Relaxed structures: HfTiGe2Si2

Films of HfTiGe2Si2 with (100) faces were cut to different thicknesses. Each has the bulk's composition, and bare surfaces. Indices refer to the conventional cell of the ordered crystal (C2). The in-plane lattice was held at the bulk's, and all atoms relaxed.

The (100) surface of HfTiGe2Si2 (C2), 4.3 Å film, relaxed in PBEsol (Quantum ESPRESSO):
12
Lattice="5.0574 0 0 0 8.5265 0 0 0 15.1725" pbc="T T F"
Ge 4.163 3.978 6.136
Si 2.19 2.442 6.422
Ge 1.173 5.799 6.397
Si 3.767 0.521 6.66
Hf 1.224 8.453 6.677
Ti 3.647 6.517 7.131
Ti 0.044 2.254 8.041
Hf 2.468 4.19 8.496
Si 4.982 4.785 8.512
Ge 2.519 1.536 8.776
Si 1.502 6.706 8.751
Ge 4.586 8.241 9.036
